Relaxed structures: CrTi3ZrN5

Biaxial strain was applied to CrTi3ZrN5 in the (001) plane. Positive strain is tensile. The atoms and the rest of the lattice relaxed, so that the only stress is the imposed one.

CrTi3ZrN5 (I4mm), -0.8% biaxial strain in the (001) plane, spin-polarized, relaxed in PBEsol:
{"group": "I4mm", "cell": {"a": 3.008, "c": 21.313}, "sites": [["Cr", "2a", 0, 0, 0.9954], ["N", "2a", 0, 0, 0.099], ["N", "2a", 0, 0, 0.302], ["N", "2a", 0, 0, 0.4952], ["N", "2a", 0, 0, 0.7033], ["N", "2a", 0, 0, 0.9006], ["Ti", "2a", 0, 0, 0.2056], ["Ti", "2a", 0, 0, 0.4012], ["Ti", "2a", 0, 0, 0.801], ["Zr", "2a", 0, 0, 0.5966]]}

CrTi3ZrN5 (I4mm), -1.6% biaxial strain in the (001) plane, spin-polarized, relaxed in PBEsol:
{"group": "I4mm", "cell": {"a": 2.984, "c": 21.394}, "sites": [["Cr", "2a", 0, 0, 0.9953], ["N", "2a", 0, 0, 0.0994], ["N", "2a", 0, 0, 0.3022], ["N", "2a", 0, 0, 0.4951], ["N", "2a", 0, 0, 0.703], ["N", "2a", 0, 0, 0.9006], ["Ti", "2a", 0, 0, 0.2058], ["Ti", "2a", 0, 0, 0.4015], ["Ti", "2a", 0, 0, 0.8008], ["Zr", "2a", 0, 0, 0.5961]]}

CrTi3ZrN5 (I4mm), -2.4% biaxial strain in the (001) plane, spin-polarized, relaxed in PBEsol:
{"group": "I4mm", "cell": {"a": 2.96, "c": 21.477}, "sites": [["Cr", "2a", 0, 0, 0.9953], ["N", "2a", 0, 0, 0.1002], ["N", "2a", 0, 0, 0.3024], ["N", "2a", 0, 0, 0.4949], ["N", "2a", 0, 0, 0.7028], ["N", "2a", 0, 0, 0.9005], ["Ti", "2a", 0, 0, 0.2061], ["Ti", "2a", 0, 0, 0.4017], ["Ti", "2a", 0, 0, 0.8007], ["Zr", "2a", 0, 0, 0.5954]]}

CrTi3ZrN5 (I4mm), -2.4% biaxial strain in the (001) plane, other dimensions held, spin-polarized, relaxed in PBEsol:
{"group": "I4mm", "cell": {"a": 2.96, "c": 21.238}, "sites": [["Cr", "2a", 0, 0, 0.9958], ["N", "2a", 0, 0, 0.0998], ["N", "2a", 0, 0, 0.3021], ["N", "2a", 0, 0, 0.495], ["N", "2a", 0, 0, 0.7029], ["N", "2a", 0, 0, 0.9006], ["Ti", "2a", 0, 0, 0.2055], ["Ti", "2a", 0, 0, 0.4014], ["Ti", "2a", 0, 0, 0.8008], ["Zr", "2a", 0, 0, 0.596]]}
